Relaxed structures from a DFT study of Ca on Si's site in Si3N4 (P31c)

They can include metastable forms and reference structures, such as a clean host or a free molecule. Learned potentials proposed many of the starting structures, and made any amorphous part.

A periodic cell (CaN48Si35, charge +2), relaxed in r2SCAN:
84
Lattice="3.8763 -6.7139 5.6197 -7.7525 0 5.6197 -3.8763 -6.7139 -5.6197" pbc="T T T"
N -3.901 -6.757 -3.961
N -6.403 -6.709 -2.613
N -2.622 -4.567 -2.587
N -2.619 -8.78 -2.443
N -3.969 -6.601 -1.382
N -1.665 -11.166 -1.266
N -8.825 -6.378 -1.258
N -1.005 -6.38 -1.312
N -5.647 -4.41 -1.275
N -1.182 -2.625 -1.278
N -5.064 -9.322 -1.247
Si -3.709 -8.292 -1.185
Si -5.631 -6.102 -1.204
Si -2.531 -5.607 -1.146
Si -0.798 -10.4 -0.046
Si -6.251 -9.636 -0.006
Si -8.022 -7.288 -0.016
Si -0.244 -7.169 0.035
Si -5.301 -3.297 0.011
Si -2.326 -2.896 0.002
N -6.366 -6.777 0.18
N -2.673 -4.578 0.202
N -3.221 -7.3 0.342
N -3.912 -6.783 1.344
N -5.629 -9.076 1.514
N -8.805 -7.004 1.523
N -0.877 -6.9 1.532
N -5.018 -4.111 1.541
N -1.74 -2.318 1.54
N -1.172 -10.852 1.591
Si -5.577 -7.374 1.598
Si -3.527 -5.01 1.622
Si -1.679 -0.593 1.64
Si 0.291 -11.799 1.736
Si -10.308 -7.85 1.684
N -3.967 -11.237 2.437
N -7.731 -4.482 2.452
N 0.037 -4.353 2.548
Si -4.168 -12.903 2.794
Si -2.45 -10.555 2.806
Si -5.274 -10.173 2.797
Ca -0.302 -8.789 2.822
Si -7.953 -6.164 2.784
Si -0.215 -6.022 2.761
Si -6.165 -3.831 2.819
Si -9.047 -3.455 2.808
Si -1.37 -3.42 2.816
Si 1.605 -3.759 2.874
N -6.564 -11.318 3.023
N -6.304 -6.692 2.972
N 1.403 -6.709 3.015
N -2.613 -4.615 3.011
N -6.564 -2.149 3.047
N -2.629 -8.932 3.053
N -5.063 -9.342 4.316
N -3.858 -6.739 4.33
N -0.991 -6.395 4.323
Si -6.493 -12.323 4.412
Si -3.524 -8.454 4.366
Si -5.473 -6.162 4.4
Si 2.221 -6.204 4.438
Si -2.551 -5.633 4.416
N -5.588 -4.426 4.352
Si -7.448 -1.726 4.48
N -0.043 -8.964 5.265
N -3.932 -2.256 5.284
N -7.825 -8.896 5.354
Si -6.178 -9.467 5.592
Si -0.251 -7.25 5.63
Si -5.268 -3.302 5.634
N -6.833 -11.2 5.766
N -6.271 -6.819 5.756
N 1.401 -6.762 5.83
N -2.707 -4.611 5.802
N -2.689 -8.852 5.853
N -6.547 -2.144 5.892
N -1.066 -7.061 7.148
N -5.632 -9.022 7.187
Si -5.503 -7.259 7.231
N -3.885 -6.716 7.249
Si -3.586 -5.018 7.24
N -5.048 -4.074 7.186
Si -2.597 -7.865 7.259
N -3.897 -6.746 10.085

A periodic cell (CaN48Si35, charge +4), relaxed in r2SCAN:
84
Lattice="3.8763 -6.7139 5.6197 -7.7525 0 5.6197 -3.8763 -6.7139 -5.6197" pbc="T T T"
N -3.899 -6.743 -3.966
N -2.647 -8.828 -2.596
N -6.356 -6.646 -2.61
N -2.653 -4.537 -2.613
Si -3.759 -8.284 -1.464
N -1.702 -11.191 -1.348
N -5.05 -9.329 -1.29
N -1.067 -6.416 -1.329
N -8.804 -6.343 -1.266
N -1.214 -2.615 -1.314
N -3.904 -6.65 -1.158
Si -5.57 -6.049 -1.185
Si -2.544 -5.556 -1.177
Si -0.815 -10.414 -0.146
Si -6.223 -9.592 -0.006
Si -0.347 -7.25 -0.016
Si -7.966 -7.238 -0.021
Si -5.278 -3.284 0.015
Si -2.3 -2.9 0.023
N -6.309 -6.706 0.208
N -2.64 -4.584 0.215
N -1.161 -10.794 1.517
N -5.559 -9.029 1.49
N -8.805 -6.991 1.492
N -5.027 -4.172 1.498
N -1.722 -2.301 1.541
Si -10.3 -7.832 1.581
Si -5.447 -7.318 1.618
N -1.227 -7.087 1.566
Si -3.519 -5.059 1.635
Si -1.68 -0.57 1.629
Si 0.29 -11.79 1.682
N -2.605 -7.768 1.658
N -3.737 -6.803 1.689
N -3.947 -11.176 2.416
N -7.736 -4.519 2.444
N -0.021 -4.448 2.472
Si -2.426 -10.5 2.681
Si -4.14 -12.861 2.8
Si -5.29 -10.151 2.762
Si -7.952 -6.204 2.769
Si -0.362 -6.081 2.818
Si -6.169 -3.855 2.785
Si 1.56 -3.822 2.774
Si -9.015 -3.461 2.775
Si -1.389 -3.447 2.783
N -2.621 -8.713 2.894
N -6.568 -11.296 3.002
Ca -0.056 -8.95 2.955
N 1.27 -6.787 2.995
N -6.31 -6.718 2.995
N -2.617 -4.625 3.022
N -6.606 -2.171 2.981
N -1.721 -11.012 4.245
N -5.028 -9.327 4.291
N -5.589 -4.402 4.326
Si -6.495 -12.336 4.371
Si -3.566 -8.359 4.398
N -1.085 -6.441 4.353
Si 2.172 -6.228 4.399
Si -5.562 -6.13 4.443
Si -7.465 -1.725 4.426
N -3.931 -6.693 4.468
Si -2.612 -5.59 4.465
N -0.022 -8.956 5.316
N -7.816 -8.917 5.272
N -3.897 -2.211 5.273
Si -6.17 -9.507 5.552
Si -5.245 -3.264 5.584
N -6.842 -11.21 5.718
Si -0.27 -7.243 5.663
N -2.659 -8.818 5.799
N -6.44 -6.739 5.83
N 1.381 -6.737 5.825
N -2.695 -4.562 5.823
N -6.542 -2.125 5.814
N -5.635 -9.03 7.143
N -5.07 -4.081 7.121
Si -2.614 -7.837 7.242
Si -5.551 -7.257 7.218
N -1.078 -7.024 7.171
Si -3.607 -5 7.229
N -3.933 -6.704 7.252
N -3.929 -6.746 10.039

A periodic cell (CaN48Si35, charge -1, atomic moments summing to 0.7 μB), relaxed in r2SCAN:
84
Lattice="3.8763 -6.7139 5.6197 -7.7525 0 5.6197 -3.8763 -6.7139 -5.6197" pbc="T T T"
N -3.901 -6.713 -3.975
N -2.662 -8.789 -2.595
N -6.354 -6.69 -2.604
N -2.669 -4.564 -2.597
N -1.609 -11.116 -1.315
N -5.122 -9.249 -1.324
N -8.819 -6.42 -1.298
N -1.041 -6.379 -1.301
N -5.581 -4.448 -1.274
N -1.197 -2.607 -1.304
Si -5.523 -6.164 -1.159
Si -2.577 -5.599 -1.154
Si -3.557 -8.451 -1.102
N -3.891 -6.718 -1.112
Si -1.468 -9.958 0.011
Si -6.218 -9.601 -0.041
Si -8.015 -7.277 -0.024
Si -0.262 -7.212 0.034
Si -5.311 -3.256 -0.034
Si -2.34 -2.877 -0.02
N -2.77 -9.009 0.191
N -6.382 -6.763 0.194
N -2.699 -4.547 0.195
N -5.655 -9.044 1.512
N -8.814 -7.001 1.503
N -0.882 -6.872 1.521
N -5.027 -3.981 1.52
N -1.743 -2.285 1.497
Si 0.292 -11.738 1.618
N -1.174 -10.816 1.561
Si -10.334 -7.832 1.633
Si -5.535 -7.317 1.611
N -3.981 -6.64 1.631
Si -3.589 -4.992 1.618
Si -1.66 -0.558 1.628
N -3.951 -11.226 2.47
N -7.755 -4.476 2.461
N 0.02 -4.338 2.529
Si -0.212 -6.003 2.731
Si -4.127 -12.897 2.803
Si -2.415 -10.565 2.815
Si -5.264 -10.143 2.783
Ca -0.317 -8.757 2.751
Si -7.992 -6.171 2.791
Si -6.186 -3.801 2.78
Si 1.607 -3.746 2.834
Si -9.087 -3.455 2.788
Si -1.384 -3.377 2.804
N -6.539 -11.315 3.004
N -6.369 -6.715 2.995
N 1.417 -6.672 3.009
N -2.636 -4.566 2.988
N -6.585 -2.124 3.023
N -2.575 -8.956 3.158
N -5.083 -9.318 4.314
N -3.873 -6.714 4.336
N -0.996 -6.363 4.305
N -5.591 -4.402 4.308
Si -6.462 -12.293 4.432
Si -3.551 -8.443 4.374
Si -5.507 -6.147 4.383
Si 2.251 -6.108 4.424
Si -2.559 -5.594 4.378
Si -7.465 -1.695 4.446
N -0.044 -8.919 5.218
N -3.929 -2.245 5.277
N -7.806 -8.935 5.396
Si -6.225 -9.583 5.587
Si -0.234 -7.208 5.605
Si -5.267 -3.281 5.597
N -6.552 -11.287 5.827
N -6.291 -6.759 5.755
N 1.413 -6.709 5.814
N -2.696 -4.588 5.783
N -6.546 -2.12 5.827
N -2.706 -8.819 5.853
N -1.042 -7.043 7.137
N -5.051 -4.078 7.134
N -5.637 -9.011 7.168
Si -2.588 -7.836 7.248
Si -5.519 -7.246 7.208
N -3.886 -6.698 7.227
Si -3.577 -4.996 7.224
N -3.887 -6.717 10.072

A periodic cell (CaN48Si35, charge +1, atomic moments summing to 0.7 μB), relaxed in r2SCAN:
84
Lattice="3.8763 -6.7139 5.6197 -7.7525 0 5.6197 -3.8763 -6.7139 -5.6197" pbc="T T T"
N -3.898 -6.713 -3.955
N -2.671 -8.798 -2.587
N -6.346 -6.644 -2.598
N -2.67 -4.546 -2.584
N -1.681 -11.11 -1.297
N -5.081 -9.289 -1.292
N -8.819 -6.405 -1.292
N -1.052 -6.389 -1.287
N -5.578 -4.395 -1.287
N -1.206 -2.599 -1.297
Si -3.589 -8.408 -1.154
N -3.891 -6.699 -1.076
Si -5.534 -6.134 -1.143
Si -2.568 -5.575 -1.138
Si -1.38 -9.994 -0.007
Si -6.226 -9.601 -0.022
Si -8.017 -7.264 -0.017
Si -0.241 -7.209 0.028
Si -5.285 -3.251 0.002
Si -2.322 -2.875 0.01
N -2.787 -9.046 0.214
N -6.384 -6.735 0.207
N -2.696 -4.546 0.22
N -1.155 -10.812 1.548
N -5.646 -9.032 1.519
N -8.818 -6.999 1.512
N -0.89 -6.995 1.542
N -5.035 -4.001 1.529
N -1.735 -2.278 1.528
Si 0.32 -11.752 1.625
Si -10.331 -7.832 1.63
Si -5.556 -7.303 1.629
Si -3.59 -4.992 1.643
Si -1.658 -0.552 1.64
N -3.976 -6.658 1.665
N -3.958 -11.207 2.452
N -7.753 -4.484 2.469
N 0.004 -4.377 2.498
Si -0.243 -6.043 2.741
Si -4.139 -12.89 2.809
Si -2.4 -10.627 2.771
Si -5.294 -10.147 2.783
Ca -0.158 -8.828 2.837
Si -7.999 -6.174 2.8
Si -6.19 -3.801 2.794
Si 1.581 -3.763 2.81
Si -9.066 -3.452 2.795
Si -1.379 -3.398 2.804
N -6.557 -11.308 3.015
N -6.38 -6.717 3.017
N 1.398 -6.686 3.02
N -2.636 -4.571 3.007
N -6.604 -2.125 3.014
N -2.522 -8.954 3.187
N -5.078 -9.32 4.314
N -3.884 -6.708 4.327
N -1.01 -6.379 4.314
N -5.59 -4.391 4.316
Si -6.466 -12.296 4.434
Si -3.602 -8.411 4.422
Si -5.521 -6.124 4.392
Si 2.23 -6.122 4.437
Si -2.56 -5.587 4.399
Si -7.473 -1.686 4.447
N -7.802 -8.928 5.348
N -0.031 -8.919 5.258
N -3.92 -2.233 5.278
Si -6.219 -9.587 5.593
Si -0.237 -7.205 5.625
Si -5.264 -3.27 5.6
N -6.561 -11.282 5.826
N -2.689 -8.812 5.83
N -6.296 -6.742 5.771
N 1.406 -6.701 5.834
N -2.695 -4.585 5.799
N -6.547 -2.113 5.827
N -1.047 -7.036 7.148
N -5.054 -4.071 7.139
N -5.64 -9.009 7.168
Si -5.52 -7.24 7.218
N -3.892 -6.697 7.222
Si -3.588 -4.994 7.231
Si -2.59 -7.825 7.253
N -3.901 -6.704 10.075

A periodic cell (CaN48Si35, charge +1, atomic moments summing to 2.1 μB), relaxed in r2SCAN:
84
Lattice="3.8763 -6.7139 5.6197 -7.7525 0 5.6197 -3.8763 -6.7139 -5.6197" pbc="T T T"
N -3.898 -6.713 -3.956
N -2.672 -8.799 -2.59
N -6.347 -6.644 -2.599
N -2.67 -4.546 -2.585
N -1.683 -11.109 -1.297
N -5.082 -9.289 -1.293
N -8.818 -6.404 -1.292
N -1.052 -6.389 -1.287
N -5.578 -4.395 -1.287
N -1.207 -2.6 -1.297
Si -3.59 -8.408 -1.158
N -3.89 -6.7 -1.076
Si -5.533 -6.133 -1.144
Si -2.567 -5.577 -1.139
Si -1.38 -9.992 -0.008
Si -6.226 -9.601 -0.023
Si -8.017 -7.264 -0.017
Si -0.24 -7.208 0.03
Si -5.285 -3.252 0.003
Si -2.322 -2.876 0.011
N -2.791 -9.046 0.21
N -6.383 -6.735 0.207
N -2.696 -4.548 0.22
N -1.155 -10.811 1.547
N -5.646 -9.034 1.518
N -8.818 -6.998 1.512
N -0.891 -6.995 1.542
N -5.035 -4.004 1.529
N -1.735 -2.278 1.528
Si 0.319 -11.751 1.625
Si -10.332 -7.831 1.629
Si -5.557 -7.304 1.629
Si -3.589 -4.994 1.643
Si -1.658 -0.552 1.639
N -3.976 -6.66 1.679
N -3.957 -11.206 2.451
N -7.752 -4.485 2.469
N 0.003 -4.377 2.496
Si -0.244 -6.044 2.739
Si -4.139 -12.889 2.808
Si -2.399 -10.627 2.771
Si -5.294 -10.146 2.783
Ca -0.158 -8.828 2.839
Si -7.999 -6.175 2.8
Si -6.19 -3.801 2.793
Si 1.58 -3.763 2.809
Si -9.065 -3.453 2.795
Si -1.379 -3.398 2.803
N -6.557 -11.307 3.014
N -6.379 -6.717 3.018
N 1.398 -6.686 3.019
N -2.636 -4.57 3.008
N -6.603 -2.125 3.015
N -2.521 -8.954 3.193
N -5.078 -9.32 4.314
N -3.884 -6.708 4.329
N -1.009 -6.378 4.314
N -5.59 -4.391 4.316
Si -6.466 -12.295 4.433
Si -3.601 -8.411 4.426
Si -5.521 -6.125 4.393
Si 2.229 -6.121 4.437
Si -2.559 -5.587 4.399
Si -7.473 -1.685 4.447
N -7.801 -8.927 5.348
N -0.031 -8.919 5.259
N -3.92 -2.233 5.277
Si -6.219 -9.586 5.592
Si -0.237 -7.205 5.624
Si -5.263 -3.27 5.599
N -6.561 -11.281 5.825
N -2.689 -8.814 5.834
N -6.296 -6.741 5.772
N 1.406 -6.7 5.834
N -2.695 -4.585 5.8
N -6.547 -2.113 5.825
N -1.047 -7.035 7.148
N -5.055 -4.07 7.139
N -5.64 -9.009 7.168
Si -5.519 -7.239 7.218
N -3.891 -6.696 7.223
Si -3.588 -4.994 7.23
Si -2.589 -7.825 7.255
N -3.902 -6.703 10.074

A periodic cell (CaN48Si35, charge +3, atomic moments summing to 0.5 μB), relaxed in r2SCAN:
84
Lattice="3.8763 -6.7139 5.6197 -7.7525 0 5.6197 -3.8763 -6.7139 -5.6197" pbc="T T T"
N -3.904 -6.727 -3.999
N -2.664 -8.846 -2.635
N -6.364 -6.653 -2.616
N -2.663 -4.532 -2.626
N -1.697 -11.195 -1.372
N -5.05 -9.324 -1.286
N -1.067 -6.396 -1.328
N -8.811 -6.341 -1.265
N -1.216 -2.615 -1.319
Si -3.571 -8.401 -1.214
N -3.891 -6.676 -1.191
Si -5.529 -6.096 -1.201
Si -2.576 -5.572 -1.191
Si -0.885 -10.364 -0.151
Si -6.207 -9.591 -0.026
Si -7.968 -7.237 -0.018
Si -0.361 -7.239 -0.016
Si -5.275 -3.296 0.009
Si -2.297 -2.905 0.024
N -6.307 -6.705 0.205
N -2.649 -4.585 0.204
N -1.175 -10.776 1.516
N -5.567 -9.028 1.492
N -8.813 -6.99 1.492
N -5.024 -4.167 1.5
N -1.717 -2.301 1.532
Si -10.321 -7.84 1.598
Si -5.447 -7.317 1.613
N -1.224 -7.083 1.578
Si -3.51 -5.054 1.635
Si -1.669 -0.576 1.635
Si 0.277 -11.78 1.663
N -2.603 -7.762 1.69
N -3.739 -6.797 1.705
N -3.95 -11.173 2.425
N -7.739 -4.516 2.438
N -0.022 -4.449 2.459
Si -2.428 -10.501 2.697
Si -4.137 -12.86 2.805
Si -5.295 -10.148 2.76
Si -7.96 -6.204 2.767
Si -0.362 -6.071 2.818
Si -6.171 -3.854 2.78
Si 1.556 -3.807 2.751
Si -9.025 -3.465 2.771
Si -1.365 -3.413 2.809
N -2.616 -8.712 2.927
N -6.57 -11.298 2.994
Ca -0.059 -8.945 2.955
N 1.268 -6.79 2.994
N -6.313 -6.714 2.992
N -2.603 -4.618 3.018
N -6.606 -2.17 2.977
N -1.712 -11.032 4.245
N -5.036 -9.326 4.294
N -5.591 -4.399 4.32
Si -6.505 -12.329 4.373
Si -3.571 -8.361 4.408
N -1.083 -6.441 4.354
Si 2.172 -6.223 4.396
Si -5.565 -6.127 4.44
Si -7.464 -1.724 4.422
N -3.932 -6.692 4.471
Si -2.609 -5.584 4.458
N -0.023 -8.956 5.314
N -7.815 -8.902 5.27
N -3.895 -2.21 5.273
Si -6.186 -9.513 5.549
Si -5.243 -3.257 5.578
N -6.854 -11.2 5.71
Si -0.266 -7.242 5.664
N -2.66 -8.827 5.803
N -6.444 -6.732 5.829
N 1.383 -6.736 5.825
N -2.696 -4.564 5.82
N -6.537 -2.116 5.8
N -5.64 -9.029 7.138
N -5.073 -4.097 7.101
Si -2.612 -7.838 7.24
Si -5.556 -7.255 7.214
N -1.078 -7.022 7.17
N -3.934 -6.708 7.246
Si -3.609 -5.001 7.22
N -3.932 -6.746 10.024

A periodic cell (CaN48Si35, charge -2), relaxed in r2SCAN:
84
Lattice="3.8763 -6.7139 5.6197 -7.7525 0 5.6197 -3.8763 -6.7139 -5.6197" pbc="T T T"
N -3.842 -6.787 -3.97
N -2.684 -8.925 -2.576
N -6.354 -6.738 -2.557
N -2.546 -4.642 -2.582
N -5.062 -9.353 -1.302
N -1.14 -2.674 -1.264
Si -3.604 -8.401 -1.156
N -3.902 -6.67 -1.213
N -8.797 -6.397 -1.242
N -1.017 -6.379 -1.25
Si -5.529 -6.124 -1.145
Si -2.551 -5.598 -1.147
N -5.704 -4.404 -1.127
Ca -1.342 -10.168 -0.083
Si -6.174 -9.612 0.003
Si -7.971 -7.268 0.014
Si -0.176 -7.237 0.009
Si -5.248 -3.264 0.05
Si -2.309 -2.908 0.008
N -6.33 -6.755 0.249
N -2.683 -4.588 0.239
N -2.898 -8.704 0.284
N -1.07 -7.035 1.514
N -1.69 -2.33 1.533
N -5.618 -9.042 1.566
Si -2.611 -7.832 1.642
N -8.766 -7.064 1.561
N -5.013 -4.062 1.567
Si 0.313 -11.783 1.723
Si -10.295 -7.902 1.666
Si -5.517 -7.305 1.678
N -3.918 -6.676 1.727
Si -3.573 -5.01 1.672
Si -1.621 -0.578 1.657
N -1.131 -11.041 1.896
N -0.042 -4.548 2.431
N -3.876 -11.203 2.508
N -7.719 -4.501 2.483
Si 1.545 -3.912 2.695
Si -4.102 -12.878 2.839
Si -5.224 -10.182 2.823
Si -7.973 -6.182 2.839
Si -0.244 -6.246 2.804
Si -6.168 -3.835 2.807
Si -9.069 -3.467 2.798
Si -1.35 -3.475 2.802
Si -2.31 -10.55 2.907
N -6.503 -11.343 3.034
N 1.296 -7.006 3.034
N -6.538 -2.155 3.038
N -2.651 -8.84 3.06
N -6.329 -6.699 3.067
N -2.643 -4.608 3.053
N 2.281 -4.757 3.89
Si 2.223 -6.321 4.339
N -5.535 -4.396 4.314
N -4.958 -9.411 4.357
N -1.035 -6.415 4.364
Si -6.491 -12.324 4.472
Si -3.548 -8.427 4.47
N -3.879 -6.725 4.498
Si -5.502 -6.125 4.486
Si -2.563 -5.599 4.475
Si -7.423 -1.758 4.473
N -7.502 -8.75 5.144
N -0.008 -8.967 5.326
N -3.856 -2.225 5.261
Si -6.163 -9.602 5.599
Si -0.223 -7.275 5.638
Si -5.189 -3.264 5.565
N -6.633 -11.291 5.847
N 1.43 -6.765 5.832
N -6.483 -2.153 5.84
N -2.623 -8.797 5.873
N -6.315 -6.575 5.925
N -2.667 -4.586 5.857
N -5.48 -9.072 7.121
N -5.019 -4.056 7.061
N -1.03 -7.022 7.177
Si -2.572 -7.821 7.293
Si -5.527 -7.339 7.255
N -3.902 -6.714 7.31
Si -3.599 -5.004 7.289
N -3.87 -6.808 10.087

A periodic cell (CaN96Si71, charge -2), relaxed in r2SCAN:
168
Lattice="0 13.4278 0 11.6288 6.7139 0 -3.8763 6.7139 -11.2395" pbc="T T T"
Si 2.516 23.576 -11.229
N -2.673 8.837 -11.008
N 1.261 11.331 -11.019
N 5.289 13.411 -11.047
N -2.465 13.517 -10.98
N 1.236 15.564 -11.016
Ca 4.626 15.895 -11.008
N -2.622 18.001 -11.025
N 4.967 18.119 -10.992
N 1.431 20.102 -11.025
N 5.072 22.274 -11.017
N 2.715 9.342 -9.699
N -1.7 11.119 -9.737
N 2.855 13.129 -9.706
N -1.141 16.061 -9.711
N 2.165 17.814 -9.69
N -1.02 19.814 -9.709
N 6.727 19.828 -9.715
N 6.058 24.547 -9.717
Si 1.311 12.312 -9.594
Si -1.65 12.848 -9.622
Si 6.13 12.867 -9.603
N -0.001 13.431 -9.589
N 7.759 13.411 -9.615
Si 0.316 15.127 -9.594
Si 7.978 15.163 -9.623
Si -2.565 19.018 -9.613
Si 5.203 18.993 -9.624
Si 2.263 19.563 -9.592
Si 4.185 21.838 -9.587
N 6.493 15.876 -9.544
N 3.871 20.161 -9.538
N -0.004 8.95 -8.755
N 3.872 15.668 -8.687
N 7.748 22.378 -8.747
Si -1.378 9.984 -8.48
Si 7.527 20.677 -8.46
Si -0.23 7.264 -8.437
Si 1.56 9.603 -8.434
Si 3.655 13.958 -8.395
Si -2.309 16.313 -8.447
Si 2.507 16.707 -8.394
Si 6.401 23.418 -8.438
Si 5.506 16.328 -8.324
N -2.633 8.817 -8.235
N 1.212 11.293 -8.212
N -2.456 13.446 -8.215
N 5.279 13.403 -8.189
N 1.239 15.534 -8.2
N -2.672 18 -8.226
N 5.09 18.015 -8.173
N 1.414 20.159 -8.212
N 5.117 22.272 -8.206
N -1.035 7.02 -6.903
N 2.175 9.024 -6.9
N -1.171 10.794 -6.924
N 6.591 10.807 -6.901
N 2.834 13.717 -6.88
N -1.689 15.74 -6.917
N 2.71 17.529 -6.875
N 6.724 20.448 -6.907
Si 2.239 7.288 -6.787
Si 0.296 11.715 -6.797
Si 8.064 11.729 -6.805
N -0.01 13.419 -6.782
N 7.741 13.426 -6.8
Si -1.642 14.003 -6.801
Si 6.11 13.994 -6.774
Si 1.304 14.541 -6.776
Si 9.055 14.553 -6.819
N 5.996 15.722 -6.773
Si 4.192 18.447 -6.774
N 3.871 20.148 -6.76
Si 5.195 21.264 -6.794
N 0.003 17.909 -5.957
N 3.871 11.178 -5.931
N 7.736 17.89 -5.915
Si -0.229 6.165 -5.623
Si 2.517 10.148 -5.626
Si 5.45 10.534 -5.62
Si 3.647 12.86 -5.606
Si -1.351 16.876 -5.648
Si 6.382 16.866 -5.562
Si 1.562 17.248 -5.604
Si 9.317 17.226 -5.647
Si 7.517 19.584 -5.631
N 1.417 6.69 -5.4
N 5.089 8.846 -5.404
N 1.239 11.309 -5.411
N 9.002 11.324 -5.43
N 5.291 13.375 -5.392
N 8.941 15.547 -5.416
N 1.204 15.557 -5.399
N 5.105 18.029 -5.374
N 9.165 20.104 -5.419
N -1.158 2.631 -4.14
N -1.03 6.402 -4.091
N 2.721 9.324 -4.101
N 6.062 11.102 -4.083
N 2.836 13.11 -4.082
N 2.173 17.823 -4.075
N 9.979 17.782 -4.135
N 6.702 19.84 -4.101
Si 2.234 6.132 -3.966
N 3.865 6.712 -3.966
Si 4.193 8.409 -3.981
Si 1.301 12.297 -3.979
Si 9.065 12.293 -3.985
Si 6.119 12.838 -3.968
N -0.022 13.416 -3.983
N 7.746 13.422 -3.995
Si 0.291 15.127 -3.972
Si 8.063 15.121 -3.977
N 6.598 16.055 -4.04
Si 5.181 19.023 -3.964
Si 9.986 19.511 -4.011
N 7.766 8.924 -3.166
N 0.007 8.931 -3.137
N 3.875 15.664 -3.144
Si -0.229 7.244 -2.792
Si 7.553 7.237 -2.832
Si 1.576 9.578 -2.823
Si 9.368 9.588 -2.81
Si 6.435 9.962 -2.824
Si 3.636 13.983 -2.806
Si 5.433 16.324 -2.791
Si 2.515 16.69 -2.793
Si 10.288 16.68 -2.83
N 1.43 6.752 -2.589
N 5.128 8.82 -2.597
N 1.211 11.264 -2.608
N 8.925 11.28 -2.623
N 5.282 13.442 -2.591
N 1.257 15.506 -2.608
N 8.997 15.549 -2.603
N 5.092 18.015 -2.577
N 9.117 19.962 -2.618
N 9.96 8.845 -1.458
N 2.75 4.038 -1.266
N 6.753 7.055 -1.26
Si 10.025 7.213 -1.284
N 2.213 9.029 -1.294
N 6.63 10.756 -1.269
N 2.84 13.736 -1.273
N 10.592 13.767 -1.274
N 6.025 15.745 -1.257
N 10.478 17.491 -1.286
Si 4.168 4.993 -1.156
N 3.877 6.707 -1.158
Si 5.185 7.831 -1.174
Si 0.33 11.686 -1.175
Si 8.106 11.774 -1.161
N 0.02 13.363 -1.185
N 7.731 13.473 -1.222
Si 6.112 14.013 -1.173
Si 9.07 14.555 -1.172
Si 2.234 7.291 -1.143
Si 1.282 14.557 -1.146
N 0.078 4.567 -0.524
N 3.878 11.192 -0.331
N 7.754 17.88 -0.321
Si 1.451 3.838 -0.049
Si 7.531 6.122 -0.006
Si 2.534 10.147 -0.011
Si 5.442 10.553 -0.007
Si 11.409 12.8 -0.035
Si 3.654 12.882 -0.006
Si 9.333 17.233 -0.004
